Tetragonal CuScOTe from first principles

CuScOTe was built from CuAlOTe (P4/nmm) by replacing Al by In, then replacing In by Sc.

Method
r2SCAN: meta-GGA DFT (VASP), gave the structure
HSE06: hybrid DFT (VASP), at the r2SCAN geometry
PBEsol: plane-wave DFT (GPAW), relaxed for itself
MACE-MPA-0: machine-learned potential, relaxed for itself

Computing times, on virtual CPUs of a shared Intel Xeon server
Method | k-points | One run
r2SCAN (VASP) | 9×9×4 | not given
r2SCAN (GPAW) | 9×9×4 | 7.1 min on 8 CPUs
PBEsol (GPAW) | 9×9×4 | 3.2 min on 4 CPUs
SCAN (VASP) | 9×9×4 | not given
mTASK (VASP) | 9×9×4 | not given
HSE06 (VASP) | 5×5×2 | not given
MN12-SX (VASP) | 5×5×2 | not given
MACE-MPA-0 | n/a | under 1 s on 1 CPU
One run is the wall time to compute the 8-atom cell from scratch, at fixed geometry with those k-points, plus any analysis of its bands, orbitals and charges, which differs between methods.

Spin-orbit coupling is left out of the properties listed below, though the crystal holds Te.

Structure
The crystal is tetragonal (P4/nmm). Its primitive cell in fractional coordinates:
a, b, c = 3.801, 3.801, 9.346 Å; α, β, γ = 90°, 90°, 90°
O 0 0 0.5
O 0.5 0.5 0.5
Sc 0.5 0 0.3976
Sc 0 0.5 0.6024
Cu 0 0 0
Cu 0.5 0.5 0
Te 0.5 0 0.8023
Te 0 0.5 0.1977

Sc has 4 O at 2.13 Å.

Properties
Property | r2SCAN | HSE06 | PBEsol | MACE-MPA-0
Band gap (eV) | 0.78 | 1.30 | 0.57 | n/a
Formation energy (eV/atom) | −1.858 | n/a | −1.722 | −1.751
Volume per atom (Å³) | 16.88 | n/a | 16.29 | 17.28
Bulk modulus (GPa) | n/a | n/a | n/a | 71
Harmonic-mean hole mass (m_e) | 0.43 | n/a | 0.40 | n/a

In r2SCAN the gap is indirect; the valence edge is mainly Te p and Cu d; the conduction edge is mainly Sc d.

Stability
At 0 K, MACE-MPA-0 finds no imaginary vibration in a supercell of 32 atoms.